HfZr (Cmmm)

The starting structure is that of Zr (Im-3m), with 1/2 of the Zr replaced by Hf in one ordered arrangement.

How was it computed?
The geometry is from PBE (GPAW, 550 eV cutoff) under symmetry constraints. Values from the machine-learned potential PET-OMAD-S, r2SCAN+rVV10 (VASP) and RPBE (VASP) follow a separate relaxation.

Computing times, on virtual CPUs of a shared server
Method | k-points | One run
PBE (GPAW) | 13×13×7 | 67 s on 2 CPUs
RPBE (VASP) | 13×13×7 | not given
r2SCAN+rVV10 (VASP) | 13×13×7 | not given
PET-OMAD-S | n/a | under 1 s on 1 CPU
One run is the wall time to compute the 2-atom cell from scratch, at fixed geometry with those k-points, plus any analysis of its bands, orbitals and charges, which differs between methods.

A machine-learned potential finds that this structure, once disturbed, distorts and gains at least 113 meV per atom. The density of states is a broadened average over interpolated bands, and can be 20% or more from the value at the Fermi level itself. The Fermi velocity is from interpolated bands, which at times puts it 10 to 20% too low.

Where are the atoms?
{"space_group": "Cmmm (No. 65)", "abc_angstrom": [3.204, 5.306, 5.322], "angles": [90, 90, 90], "sites": [["Zr", "2a", 0, 0, 0], ["Hf", "2c", 0, 0.5, 0.5]]}

What does the calculation predict?
Formation energy (eV/atom): PBE gives 0.103, PET-OMAD-S gives 0.089, RPBE gives 0.112
Volume per atom (Å³): PBE gives 22.62, PET-OMAD-S gives 21.70, r2SCAN+rVV10 gives 22.32, RPBE gives 23.20
Density of states at E_F (states/eV per atom): PBE gives 1.64, r2SCAN+rVV10 gives 1.50, RPBE gives 1.68
Highest phonon at Γ (cm⁻¹): PET-OMAD-S gives 126
Mean Fermi velocity (10⁵ m/s): PBE gives 3.5, r2SCAN+rVV10 gives 3.7, RPBE gives 3.4

It has no band gap in PBE, and the states at the Fermi level are mainly Zr d and Hf d. Local-orbital PBE in the program CP2K disagrees on the highest TO phonon at Γ, giving 88 cm⁻¹.

What is known of its stability?
At 0 K, PBE in the program VASP finds it unstable, with imaginary vibration at the zone centre (down to 64i cm⁻¹). In PBE it is unstable against its elements.